Relaxed structures: SnSi4C5

One point defect at a time was put into SnSi4C5: C vacancy (site 1 of 3); Sn vacancy. The perfect cell has 50 atoms. Its lattice was held, and the atoms relaxed.

A neutral C vacancy (site 1 of 3) in SnSi4C5 (I-4m2), 50-atom cell, spin-polarized, relaxed in PBE (VASP):
{"group": "I-4", "cell": {"a": 7.128, "c": 22.699}, "sites": [["C", "4e", 0, 0, 0.1877], ["C", "4e", 0, 0, 0.4052], ["C", "8g", 0.0927, 0.298, 0.5007], ["C", "8g", 0.0993, 0.2978, 0.9061], ["C", "8g", 0.0999, 0.2982, 0.0937], ["C", "8g", 0.1, 0.3007, 0.3129], ["C", "8g", 0.1001, 0.3008, 0.6869], ["Si", "4f", 0, 0.5, 0.1412], ["Si", "4f", 0, 0.5, 0.5475], ["Si", "8g", 0.0993, 0.8015, 0.8584], ["Si", "8g", 0.1012, 0.8, 0.6416], ["Si", "8g", 0.1019, 0.802, 0.4526], ["Si", "8g", 0.1028, 0.7937, 0.0442], ["Sn", "2d", 0, 0.5, 0.75], ["Sn", "8g", 0.1003, 0.7998, 0.2503]]}

A neutral Sn vacancy in SnSi4C5 (I-4m2), 50-atom cell, relaxed in PBE (VASP):
{"group": "I-4", "cell": {"a": 7.128, "c": 22.699}, "sites": [["C", "2b", 0, 0, 0.5], ["C", "4e", 0, 0, 0.094], ["C", "4e", 0, 0, 0.3119], ["C", "8g", 0.0873, 0.3263, 0.1834], ["C", "8g", 0.0887, 0.2913, 0.8112], ["C", "8g", 0.0993, 0.3009, 0.0006], ["C", "8g", 0.1001, 0.3008, 0.5951], ["C", "8g", 0.1035, 0.295, 0.4071], ["Si", "4f", 0, 0.5, 0.0477], ["Si", "4f", 0, 0.5, 0.6438], ["Si", "8g", 0.0941, 0.7999, 0.3589], ["Si", "8g", 0.0976, 0.7985, 0.5465], ["Si", "8g", 0.0998, 0.7993, 0.9527], ["Si", "8g", 0.1025, 0.7987, 0.141], ["Sn", "8g", 0.1328, 0.8095, 0.75]]}
